Relaxed structures: Sr2P2O7

Films of Sr2P2O7 with (110) faces were cut to different thicknesses. Each has the bulk's composition, and bare surfaces. Indices refer to the conventional cell of the ordered crystal (C2/m). The in-plane lattice was held at the bulk's, and all atoms relaxed.

Sr2P2O7 (C2/m), relaxed in HSE06:
{"group": "C2/m", "cell": {"a": 7.165, "b": 9.626, "c": 4.792, "beta": 99.78}, "sites": [["O", "2c", 0, 0, 0.5], ["O", "4i", 0.1553, 0.5, 0.3041], ["O", "8j", 0.2221, 0.1316, 0.2473], ["P", "4i", 0.2075, 0, 0.418], ["Sr", "4g", 0, 0.3074, 0]]}

Sr2P2O7 (C2/m), relaxed in r2SCAN+D3(BJ)-ATM:
{"group": "C2/m", "cell": {"a": 7.153, "b": 9.593, "c": 4.755, "beta": 99.63}, "sites": [["O", "2c", 0, 0, 0.5], ["O", "4i", 0.1544, 0.5, 0.2995], ["O", "8j", 0.2245, 0.1323, 0.2481], ["P", "4i", 0.2092, 0, 0.4196], ["Sr", "4g", 0, 0.3058, 0]]}

The (110) surface of Sr2P2O7 (C2/m), 5.7 Å film, relaxed in HSE06:
11
Lattice="4.7908 0.0004 0 -0.6102 5.9703 0 0 0 17.0586" pbc="T T F"
O 1.626 1.49 6.507
O 3.228 3.465 6.607
Sr 0.003 5.283 6.828
P 2.251 2.578 7.349
O 1.238 3.507 8.056
O 3.006 1.787 8.529
O 4.774 0.068 9.002
P 3.762 0.996 9.709
Sr 0.608 4.261 10.231
O 2.784 0.109 10.452
O 4.386 2.084 10.551

The (110) surface of Sr2P2O7 (C2/m), 5.7 Å film, relaxed in PBEsol:
11
Lattice="4.7653 0.0002 0 -0.6073 5.9481 0 0 0 17.0586" pbc="T T F"
O 1.604 1.5 6.484
O 3.166 3.527 6.629
Sr 0.057 5.251 6.821
P 2.212 2.584 7.36
O 1.171 3.477 8.097
O 2.99 1.78 8.529
O 0.044 0.084 8.962
P 3.769 0.977 9.699
Sr 0.55 4.257 10.238
O 2.814 0.034 10.43
O 4.376 2.061 10.574

The (110) surface of Sr2P2O7 (C2/m), 5.7 Å film, relaxed in r2SCAN:
11
Lattice="4.7705 0.0022 0 -0.6055 5.9689 0 0 0 17.0586" pbc="T T F"
O 1.629 1.522 6.482
O 3.147 3.562 6.667
Sr 0.099 5.262 6.803
P 2.211 2.594 7.377
O 1.158 3.451 8.117
O 2.994 1.788 8.529
O 0.059 0.123 8.941
P 3.778 0.982 9.682
Sr 0.514 4.281 10.255
O 2.842 0.014 10.392
O 4.359 2.054 10.577

The (110) surface of Sr2P2O7 (C2/m), 5.7 Å film, relaxed in r2SCAN+D3(BJ)-ATM:
11
Lattice="4.7545 0.0028 0 -0.6027 5.953 0 0 0 17.0586" pbc="T T F"
O 1.63 1.524 6.474
O 3.111 3.586 6.688
Sr 0.127 5.241 6.798
P 2.192 2.592 7.386
O 1.127 3.421 8.135
O 2.984 1.784 8.529
O 0.088 0.143 8.924
P 3.777 0.976 9.672
Sr 0.485 4.277 10.26
O 2.256 5.934 10.371
O 4.339 2.043 10.584

The (110) surface of Sr2P2O7 (C2/m), 11.4 Å film, relaxed in HSE06:
22
Lattice="4.7908 0.0004 0 -0.6102 5.9703 0 0 0 22.7344" pbc="T T F"
O 3.324 3.705 6.648
O 2.089 1.484 6.831
Sr 0.258 5.396 6.968
P 2.497 2.771 7.504
O 1.347 3.554 8.141
O 3.437 2.342 8.78
O 4.479 0.01 8.957
P 3.677 1.046 9.73
O 2.357 0.472 10.192
Sr 0.281 4.113 10.314
O 4.456 1.692 10.873
O 2.168 3.67 11.861
Sr 1.552 1.248 12.42
O 4.266 4.89 12.543
P 2.946 4.315 13.004
O 2.145 5.351 13.778
O 3.186 3.019 13.954
O 0.486 1.807 14.594
P 4.127 2.59 15.231
Sr 0.965 5.935 15.766
O -0.256 3.877 15.903
O 3.299 1.656 16.086

The (110) surface of Sr2P2O7 (C2/m), 11.4 Å film, relaxed in PBEsol:
22
Lattice="4.7653 0.0002 0 -0.6073 5.9481 0 0 0 22.7344" pbc="T T F"
O 3.342 3.814 6.719
O 2.139 1.546 6.854
Sr 0.376 5.428 7.063
P 2.535 2.831 7.557
O 1.371 3.572 8.242
O 3.51 2.377 8.82
O 3.851 5.938 8.988
P 3.646 1.036 9.752
O 2.271 0.497 10.122
Sr 0.2 4.073 10.35
O 4.379 1.636 10.967
O 2.209 3.705 11.767
Sr 1.623 1.268 12.384
O -0.448 4.844 12.613
P 2.942 4.305 12.982
O 2.129 5.351 13.746
O 3.078 2.964 13.915
O 0.452 1.768 14.492
P 4.053 2.51 15.178
Sr 0.84 5.861 15.672
O -0.316 3.795 15.881
O 3.246 1.527 16.016

The (110) surface of Sr2P2O7 (C2/m), 11.4 Å film, relaxed in r2SCAN:
22
Lattice="4.7705 0.0022 0 -0.6055 5.9689 0 0 0 22.7344" pbc="T T F"
O 3.372 3.864 6.772
O 2.182 1.602 6.857
Sr 0.462 5.472 7.108
P 2.577 2.864 7.585
O 1.422 3.573 8.297
O 3.562 2.375 8.819
O 3.827 5.948 9
P 3.63 1.032 9.741
O 2.228 0.539 10.044
Sr 0.168 4.078 10.372
O 4.323 1.586 10.992
O 2.275 3.776 11.742
Sr 1.659 1.282 12.362
O -0.402 4.822 12.69
P 2.968 4.33 12.993
O 2.165 5.384 13.734
O 3.035 2.988 13.916
O 0.404 1.788 14.437
P 4.02 2.499 15.149
Sr 0.76 5.858 15.626
O -0.355 3.759 15.878
O 3.225 1.498 15.962

The (110) surface of Sr2P2O7 (C2/m), 11.4 Å film, relaxed in r2SCAN+D3(BJ)-ATM:
22
Lattice="4.7545 0.0028 0 -0.6027 5.953 0 0 0 22.7344" pbc="T T F"
O 3.371 3.879 6.797
O 2.188 1.613 6.863
Sr 0.491 5.468 7.142
P 2.583 2.868 7.603
O 1.432 3.563 8.331
O 3.575 2.366 8.825
O 3.803 5.914 9.015
P 3.607 1.023 9.745
O 2.193 0.551 10.019
Sr 0.157 4.062 10.386
O 4.283 1.561 11.013
O 2.293 3.788 11.722
Sr 1.664 1.284 12.349
O -0.372 4.796 12.715
P 2.969 4.326 12.989
O 2.171 5.389 13.719
O 3.001 2.984 13.909
O 0.39 1.783 14.404
P 3.993 2.482 15.132
Sr 0.728 5.831 15.592
O 3.205 1.471 15.938
O -0.367 3.733 15.871

The (110) surface of Sr2P2O7 (C2/m), 17.0 Å film, relaxed in HSE06:
33
Lattice="4.7908 0.0004 0 -0.6102 5.9703 0 0 0 28.4101" pbc="T T F"
O 3.223 3.544 6.518
O 1.933 1.365 6.781
Sr 0.034 5.31 6.877
P 2.375 2.665 7.41
O 1.249 3.512 8.016
O 3.295 2.268 8.701
O 3.857 5.966 8.955
P 3.681 1.063 9.71
O 2.425 0.462 10.311
Sr 0.529 4.176 10.287
O 4.514 1.826 10.73
O 2.151 3.547 12.166
O 4.151 5.067 12.28
Sr 1.348 1.216 12.463
P 2.985 4.473 13.04
O 2.142 5.529 13.731
O 3.617 3.574 14.205
O 0.302 1.619 14.679
P 4.25 2.676 15.37
Sr 1.095 5.932 15.947
O 3.083 2.081 16.13
O 0.292 3.601 16.244
O 2.72 5.322 17.68
O 0.628 0.716 18.1
Sr 1.915 2.972 18.123
P 4.164 0.115 18.7
O 3.377 1.183 19.455
O 3.94 4.881 19.71
O 1.195 3.636 20.394
P 0.069 4.483 21
Sr 2.41 1.838 21.533
O 0.511 5.783 21.63
O 4.012 3.605 21.892

The (110) surface of Sr2P2O7 (C2/m), 17.0 Å film, relaxed in PBEsol:
33
Lattice="4.7653 0.0002 0 -0.6073 5.9481 0 0 0 28.4101" pbc="T T F"
O 3.25 3.647 6.569
O 2.007 1.419 6.82
Sr 0.121 5.361 6.93
P 2.416 2.735 7.459
O 1.259 3.555 8.071
O 3.347 2.355 8.767
O 4.492 0.038 8.981
P 3.69 1.096 9.755
O 2.409 0.482 10.313
Sr 0.492 4.182 10.314
O 4.507 1.841 10.817
O 2.152 3.58 12.131
O 4.163 5.109 12.308
Sr 1.413 1.252 12.478
P 2.979 4.494 13.043
O 2.122 5.535 13.76
O 3.598 3.561 14.205
O 0.308 1.586 14.651
P 4.216 2.628 15.367
Sr 1.017 5.869 15.932
O 3.032 2.012 16.102
O 0.278 3.541 16.28
O 2.688 5.28 17.593
O 0.629 0.691 18.097
Sr 1.938 2.939 18.096
P 4.113 0.077 18.656
O 3.311 1.135 19.429
O 3.849 4.767 19.643
O 1.171 3.566 20.339
P 0.014 4.386 20.951
Sr 2.31 1.76 21.48
O 0.423 5.702 21.591
O 3.945 3.474 21.841

The (110) surface of Sr2P2O7 (C2/m), 17.0 Å film, relaxed in r2SCAN:
33
Lattice="4.7705 0.0022 0 -0.6055 5.9689 0 0 0 28.4101" pbc="T T F"
O 3.322 3.749 6.63
O 2.123 1.508 6.839
Sr 0.244 5.45 6.948
P 2.503 2.814 7.498
O 1.333 3.596 8.109
O 3.426 2.424 8.798
O 4.533 0.106 8.983
P 3.728 1.142 9.762
O 2.433 0.532 10.268
Sr 0.461 4.218 10.329
O 4.517 1.848 10.861
O 2.202 3.652 12.115
O 4.2 5.165 12.367
Sr 1.5 1.293 12.484
P 3.01 4.535 13.062
O 2.144 5.547 13.79
O 3.603 3.575 14.205
O 0.292 1.6 14.62
P 4.197 2.614 15.348
Sr 0.935 5.854 15.927
O 3.007 1.985 16.043
O 0.234 3.496 16.296
O 2.689 5.302 17.549
O 0.609 0.646 18.143
Sr 1.975 2.93 18.081
P 4.084 0.039 18.648
O 3.279 1.075 19.427
O 3.781 4.725 19.612
O 1.103 3.551 20.301
P -0.067 4.333 20.912
Sr 2.192 1.698 21.462
O 0.313 5.64 21.571
O 3.885 3.401 21.78

The (110) surface of Sr2P2O7 (C2/m), 17.0 Å film, relaxed in r2SCAN+D3(BJ)-ATM:
33
Lattice="4.7545 0.0028 0 -0.6027 5.953 0 0 0 28.4101" pbc="T T F"
O 3.338 3.803 6.682
O 2.174 1.545 6.872
Sr 0.303 5.476 6.991
P 2.533 2.851 7.541
O 1.352 3.61 8.155
O 3.454 2.462 8.842
O 4.544 0.138 9.011
P 3.736 1.166 9.795
O 2.432 0.557 10.275
Sr 0.448 4.226 10.356
O 4.511 1.857 10.912
O 2.222 3.679 12.098
O 4.217 5.184 12.405
Sr 1.547 1.322 12.5
P 3.017 4.547 13.072
O 2.144 5.542 13.808
O 3.592 3.566 14.205
O 0.284 1.587 14.602
P 4.166 2.585 15.339
Sr 0.882 5.806 15.91
O 2.966 1.947 16.006
O 0.206 3.45 16.312
O 2.672 5.275 17.498
O 0.599 0.619 18.135
Sr 1.98 2.902 18.054
P 4.05 0.013 18.616
O 3.242 1.041 19.399
O 3.729 4.669 19.568
O 1.077 3.519 20.255
P -0.104 4.278 20.869
Sr 2.126 1.652 21.419
O 0.255 5.584 21.538
O 3.845 3.328 21.729
